Relaxed structures: KBiSSe

One point defect at a time was put into KBiSSe: Se vacancy; Se interstitial. The perfect cell has 28 atoms. Its lattice was held, and the atoms relaxed.

KBiSSe (R3m), relaxed in HSE06:
{"group": "R3m", "cell": {"a": 4.196, "c": 22.728}, "sites": [["Bi", "3a", 0, 0, 0.5068], ["K", "3a", 0, 0, 0.9997], ["S", "3a", 0, 0, 0.2407], ["Se", "3a", 0, 0, 0.7669]]}

KBiSSe (R3m), relaxed in r2SCAN+rVV10:
{"group": "R3m", "cell": {"a": 4.179, "c": 22.484}, "sites": [["Bi", "3a", 0, 0, 0.4932], ["K", "3a", 0, 0, 0.0001], ["S", "3a", 0, 0, 0.7578], ["Se", "3a", 0, 0, 0.2346]]}

A neutral Se vacancy in KBiSSe (R3m), 28-atom cell, relaxed in HSE06:
27
Lattice="-6.2933 1.2111 7.576 4.1955 4.8446 7.576 -2.0978 6.0557 -7.576" pbc="T T T"
S -2.181 5.938 -2.102
K -0.077 7.107 -0.081
K -4.197 7.287 -0.018
K -2.116 3.671 0.097
Se -2.106 1.243 2.244
Se -6.353 8.417 2.246
Se -2.089 8.414 2.221
Se -4.221 4.84 2.321
Se 0.077 4.884 2.313
Bi -4.083 2.425 3.788
Bi 0.068 2.555 3.928
Bi -6.622 5.818 3.948
Bi -2.129 6.094 3.932
Bi 2.25 6.419 3.883
Bi -4.314 9.54 3.943
Bi -0.093 9.655 4.078
S 2.135 3.443 5.518
S -2.041 3.661 5.468
S -4.114 7.336 5.485
S 0.022 7.349 5.487
S -2.016 10.8 5.45
S -6.351 3.708 5.562
K 0.023 4.844 7.556
K -4.134 4.868 7.594
K -2.034 8.467 7.568
Se -2.082 6.172 9.87
K -2.125 6.087 15.042

A neutral Se vacancy in KBiSSe (R3m), 28-atom cell, relaxed in PBEsol:
27
Lattice="-6.2456 1.202 7.4937 4.1637 4.8079 7.4937 -2.0819 6.0098 -7.4937" pbc="T T T"
S -2.12 5.963 -2.031
K -0.04 7.151 -0.064
K -4.17 7.222 -0.003
K -2.079 3.619 0.082
Se -2.066 1.184 2.234
Se -6.298 8.353 2.219
Se -2.046 8.387 2.206
Se -4.212 4.81 2.257
Se 0.048 4.853 2.259
Bi -4.112 2.372 3.839
Bi 0.043 2.48 3.888
Bi -6.479 5.869 3.898
Bi -2.14 6.022 3.888
Bi 2.136 6.274 3.873
Bi -4.209 9.57 3.883
Bi 0.056 9.545 3.958
S -2.073 3.612 5.429
S 2.117 3.563 5.426
S -4.166 7.235 5.414
S -2.032 10.749 5.385
S -6.264 3.633 5.484
S 0.029 7.243 5.467
K -4.145 4.817 7.499
K 0.01 4.803 7.483
K -2.049 8.391 7.456
Se -2.092 6.07 9.726
K -2.089 6.033 14.912

A neutral Se vacancy in KBiSSe (R3m), 28-atom cell, relaxed in r2SCAN:
27
Lattice="-6.3065 1.2137 7.5493 4.2043 4.8547 7.5493 -2.1022 6.0684 -7.5493" pbc="T T T"
S -2.173 5.975 -2.074
K -0.06 7.138 -0.064
K -4.201 7.302 -0.009
K -2.11 3.672 0.088
Se -2.105 1.231 2.228
Se -6.363 8.434 2.225
Se -2.086 8.45 2.207
Se -4.235 4.858 2.288
Se 0.072 4.89 2.286
Bi -4.11 2.427 3.795
Bi 0.064 2.537 3.919
Bi -6.612 5.846 3.915
Bi -2.136 6.107 3.924
Bi 2.227 6.407 3.856
Bi -4.311 9.587 3.926
Bi -0.074 9.684 4.05
S -2.03 10.842 5.442
S 2.136 3.473 5.51
S -6.35 3.698 5.537
S -2.065 3.661 5.463
S -4.128 7.344 5.482
S 0.023 7.353 5.487
K 0.02 4.855 7.526
K -2.047 8.489 7.55
K -4.158 4.875 7.557
Se -2.094 6.157 9.813
K -2.127 6.092 15.004

A neutral Se vacancy in KBiSSe (R3m), 28-atom cell, relaxed in r2SCAN+rVV10:
27
Lattice="-6.2686 1.2064 7.4946 4.1791 4.8256 7.4946 -2.0895 6.032 -7.4946" pbc="T T T"
S -2.144 5.961 -2.04
K -0.039 7.129 -0.047
K -4.175 7.255 -0.005
K -2.09 3.643 0.082
Se -2.084 1.211 2.206
Se -6.321 8.383 2.199
Se -2.067 8.411 2.185
Se -4.213 4.83 2.251
Se 0.062 4.861 2.253
Bi -4.103 2.402 3.79
Bi 2.184 6.348 3.831
Bi 0.057 2.507 3.893
Bi -6.549 5.834 3.881
Bi -2.133 6.064 3.895
Bi -4.268 9.558 3.89
Bi -0.033 9.617 3.999
S -2.066 3.633 5.434
S -4.129 7.285 5.443
S -2.021 10.783 5.404
S 2.124 3.496 5.467
S -6.3 3.657 5.496
S 0.024 7.297 5.465
K -4.147 4.84 7.498
K 0.016 4.827 7.474
K -2.055 8.441 7.497
Se -2.09 6.101 9.723
K -2.105 6.039 14.916

A neutral Se interstitial in KBiSSe (R3m), 28-atom cell, relaxed in HSE06:
29
Lattice="-6.2933 1.2111 7.576 4.1955 4.8446 7.576 -2.0978 6.0557 -7.576" pbc="T T T"
S -2.211 5.923 -2.177
S -1.066 8.951 -1.435
K -2.114 3.617 -0.03
K -4.13 7.277 -0.042
K 0.261 6.975 0.191
Se -2.284 1.154 2.119
Se -4.192 4.882 2.236
Se -2.036 8.325 2.156
Se 2.211 8.605 2.18
Se 0.027 4.751 2.369
Se -6.215 8.592 2.392
Bi 2.163 6.245 3.848
Bi -3.988 9.624 3.849
Bi -0.237 2.289 3.898
Bi -4.21 2.434 3.852
Bi -6.247 6.099 3.902
Bi -2.072 6.074 3.868
Bi 0.002 9.684 3.909
S -2.25 3.535 5.398
S -6.282 3.696 5.43
S -4.128 7.319 5.439
S -0.018 7.338 5.416
S -1.985 10.926 5.41
Se 2.8 4.033 5.617
K -4.195 4.849 7.53
K -2.061 8.567 7.511
K -0.262 5.066 7.583
K -6.003 1.475 7.823
Se -2.212 6.1 9.791

A neutral Se interstitial in KBiSSe (R3m), 28-atom cell, relaxed in PBEsol:
29
Lattice="-6.2456 1.202 7.4937 4.1637 4.8079 7.4937 -2.0819 6.0098 -7.4937" pbc="T T T"
S -2.173 5.885 -2.099
S -0.955 8.626 -1.511
K -2.112 3.558 -0.04
K -4.05 7.273 -0.049
K 0.311 6.903 0.293
Se -2.292 1.106 2.031
Se 2.187 8.608 2.133
Se -4.182 4.868 2.171
Se -2.079 8.367 2.171
Se 0.004 4.682 2.315
Se -6.146 8.551 2.365
Bi -0.243 2.234 3.773
Bi -4.205 2.438 3.783
Bi 2.09 6.219 3.775
Bi -0.021 9.623 3.842
Bi -2.108 6.014 3.867
Bi -6.206 6.092 3.911
Bi -3.988 9.669 3.887
S -2.23 3.566 5.334
S -6.252 3.631 5.379
S -4.091 7.242 5.442
S -0.015 7.249 5.36
S -1.96 10.892 5.403
Se 2.662 4.161 5.66
K -4.167 4.8 7.44
K -0.183 4.861 7.413
K -2.021 8.483 7.431
K -5.867 1.463 7.712
Se -2.165 6.02 9.644

A neutral Se interstitial in KBiSSe (R3m), 28-atom cell, relaxed in r2SCAN:
29
Lattice="-6.3065 1.2137 7.5493 4.2043 4.8547 7.5493 -2.1022 6.0684 -7.5493" pbc="T T T"
S -2.199 5.917 -2.137
S -1.014 8.836 -1.476
K -2.126 3.595 -0.032
K -4.106 7.326 -0.048
K 0.27 6.961 0.244
Se -2.288 1.131 2.072
Se 2.202 8.657 2.142
Se -4.211 4.903 2.192
Se -2.082 8.413 2.173
Se 0.011 4.734 2.348
Se -6.214 8.632 2.387
Bi -0.227 2.277 3.833
Bi -4.223 2.46 3.818
Bi 2.13 6.272 3.817
Bi -6.273 6.13 3.916
Bi -2.122 6.078 3.885
Bi -4.01 9.729 3.878
Bi -0.007 9.711 3.876
S -2.263 3.589 5.38
S -6.303 3.69 5.412
S -0.015 7.323 5.402
S -1.976 10.978 5.427
S -4.139 7.311 5.461
Se 2.732 4.143 5.665
K -4.212 4.855 7.509
K -0.215 4.98 7.514
K -2.053 8.567 7.485
K -5.941 1.479 7.772
Se -2.193 6.093 9.731

A neutral Se interstitial in KBiSSe (R3m), 28-atom cell, relaxed in r2SCAN+rVV10:
29
Lattice="-6.2686 1.2064 7.4946 4.1791 4.8256 7.4946 -2.0895 6.032 -7.4946" pbc="T T T"
S -2.174 5.877 -2.092
S -0.969 8.712 -1.492
K -2.115 3.559 -0.031
K -4.068 7.297 -0.044
K 0.274 6.902 0.27
Se -2.281 1.11 2.027
Se 2.184 8.627 2.106
Se -4.187 4.879 2.155
Se -2.088 8.397 2.167
Se 0.004 4.688 2.323
Se -6.163 8.589 2.363
Bi -0.229 2.247 3.786
Bi -4.203 2.448 3.775
Bi 2.104 6.242 3.777
Bi -0.012 9.656 3.844
Bi -2.121 6.039 3.868
Bi -6.237 6.103 3.896
Bi -3.999 9.705 3.88
S -2.249 3.579 5.346
S -6.269 3.66 5.376
S -4.114 7.263 5.444
S -0.018 7.273 5.37
S -1.956 10.927 5.408
Se 2.676 4.178 5.668
K -0.203 4.904 7.431
K -2.036 8.512 7.435
K -4.194 4.821 7.454
K -5.867 1.478 7.701
Se -2.176 6.05 9.641
